Relaxed structures: TaCr8

Shear strain was applied to TaCr8 between [100] and [001]. The strain is the decrease of the right angle between them, in hundredths of a radian. Only the atoms relaxed in the strained cells.

TaCr8 (I4/mmm), +1.12% shear strain between [100] and [001], relaxed in r2SCAN (VASP):
{"group": "C2/m", "cell": {"a": 9.094, "b": 8.656, "c": 2.886, "beta": 107.86}, "sites": [["Cr", "4g", 0, 0.3386, 0], ["Cr", "4i", 0.1614, 0.5, 0.6613], ["Cr", "8j", 0.1746, 0.1746, 0.6746], ["Ta", "2a", 0, 0, 0]]}

TaCr8 (I4/mmm), +1.12% shear strain between [100] and [001], relaxed in PBEsol (Quantum ESPRESSO):
{"group": "C2/m", "cell": {"a": 9.063, "b": 8.627, "c": 2.876, "beta": 107.86}, "sites": [["Cr", "4g", 0, 0.3383, 0], ["Cr", "4i", 0.1617, 0.5, 0.6616], ["Cr", "8j", 0.1739, 0.1739, 0.674], ["Ta", "2a", 0, 0, 0]]}

TaCr8 (I4/mmm), +2.25% shear strain between [100] and [001], relaxed in r2SCAN (VASP):
{"group": "C2/m", "cell": {"a": 9.063, "b": 8.656, "c": 2.886, "beta": 107.27}, "sites": [["Cr", "4g", 0, 0.3386, 0], ["Cr", "4i", 0.1615, 0.5, 0.6612], ["Cr", "8j", 0.1746, 0.1746, 0.6746], ["Ta", "2a", 0, 0, 0]]}

TaCr8 (I4/mmm), +2.25% shear strain between [100] and [001], relaxed in PBEsol (Quantum ESPRESSO):
{"group": "C2/m", "cell": {"a": 9.033, "b": 8.627, "c": 2.876, "beta": 107.27}, "sites": [["Cr", "4g", 0, 0.3383, 0], ["Cr", "4i", 0.1617, 0.5, 0.6615], ["Cr", "8j", 0.1739, 0.1739, 0.674], ["Ta", "2a", 0, 0, 0]]}

TaCr8 (I4/mmm), +3.38% shear strain between [100] and [001], relaxed in r2SCAN (VASP):
{"group": "C2/m", "cell": {"a": 9.033, "b": 8.656, "c": 2.886, "beta": 106.69}, "sites": [["Cr", "4g", 0, 0.3385, 0], ["Cr", "4i", 0.1615, 0.5, 0.6612], ["Cr", "8j", 0.1746, 0.1746, 0.6746], ["Ta", "2a", 0, 0, 0]]}

TaCr8 (I4/mmm), +3.38% shear strain between [100] and [001], relaxed in PBEsol (Quantum ESPRESSO):
{"group": "C2/m", "cell": {"a": 9.002, "b": 8.627, "c": 2.876, "beta": 106.69}, "sites": [["Cr", "4g", 0, 0.3383, 0], ["Cr", "4i", 0.1618, 0.5, 0.6615], ["Cr", "8j", 0.1739, 0.174, 0.674], ["Ta", "2a", 0, 0, 0]]}
